Relaxed structures: Ag4AlVO6

A uniaxial stress strained Ag4AlVO6 along [010]. Positive strain is tensile. Indices refer to the conventional cell of the ordered crystal (F222). The atoms and the rest of the lattice relaxed, so that the only stress is the imposed one.

Ag4AlVO6 (F222), +1% uniaxial strain along [010], relaxed in PBE (VASP):
{"group": "F222", "cell": {"a": 7.841, "b": 8.306, "c": 18.435}, "sites": [["Ag", "8g", 0, 0, 0.0786], ["Ag", "8g", 0, 0, 0.2371], ["Ag", "8h", 0.25, 0.25, 0.5133], ["Ag", "8h", 0.25, 0.25, 0.6728], ["Al", "8h", 0.25, 0.25, 0.1666], ["O", "8f", 0, 0.1377, 0.5], ["O", "8i", 0.25, 0.109, 0.25], ["O", "16k", 0.0015, 0.1786, 0.6475], ["O", "16k", 0.2457, 0.0671, 0.4], ["V", "8g", 0, 0, 0.4118]]}

Ag4AlVO6 (F222), +2% uniaxial strain along [010], relaxed in PBE (VASP):
{"group": "F222", "cell": {"a": 7.815, "b": 8.389, "c": 18.405}, "sites": [["Ag", "8g", 0, 0, 0.2631], ["Ag", "8g", 0, 0, 0.4212], ["Ag", "8h", 0.25, 0.25, 0.013], ["Ag", "8h", 0.25, 0.25, 0.1723], ["Al", "8h", 0.25, 0.25, 0.6666], ["O", "8f", 0, 0.1364, 0], ["O", "8i", 0.25, 0.1102, 0.75], ["O", "16k", 0.0024, 0.1768, 0.1477], ["O", "16k", 0.2463, 0.0686, 0.9001], ["V", "8g", 0, 0, 0.0883]]}

Ag4AlVO6 (F222), +3% uniaxial strain along [010], relaxed in PBE (VASP):
{"group": "F222", "cell": {"a": 7.791, "b": 8.471, "c": 18.376}, "sites": [["Ag", "8g", 0, 0, 0.2632], ["Ag", "8g", 0, 0, 0.421], ["Ag", "8h", 0.25, 0.25, 0.0127], ["Ag", "8h", 0.25, 0.25, 0.1719], ["Al", "8h", 0.25, 0.25, 0.6667], ["O", "8f", 0, 0.1351, 0], ["O", "8i", 0.25, 0.1114, 0.75], ["O", "16k", 0.0032, 0.1751, 0.1478], ["O", "16k", 0.247, 0.0701, 0.9001], ["V", "8g", 0, 0, 0.0883]]}

Ag4AlVO6 (F222), +3% uniaxial strain along [010], other dimensions held, relaxed in PBE (VASP):
{"group": "F222", "cell": {"a": 7.872, "b": 8.471, "c": 18.46}, "sites": [["Ag", "8g", 0, 0, 0.0796], ["Ag", "8g", 0, 0, 0.2369], ["Ag", "8h", 0.25, 0.25, 0.5116], ["Ag", "8h", 0.25, 0.25, 0.6712], ["Al", "8h", 0.25, 0.25, 0.1668], ["O", "8f", 0, 0.1354, 0.5], ["O", "8i", 0.25, 0.1113, 0.25], ["O", "16k", 0.0049, 0.1734, 0.6474], ["O", "16k", 0.2476, 0.0716, 0.3998], ["V", "8g", 0, 0, 0.4118]]}
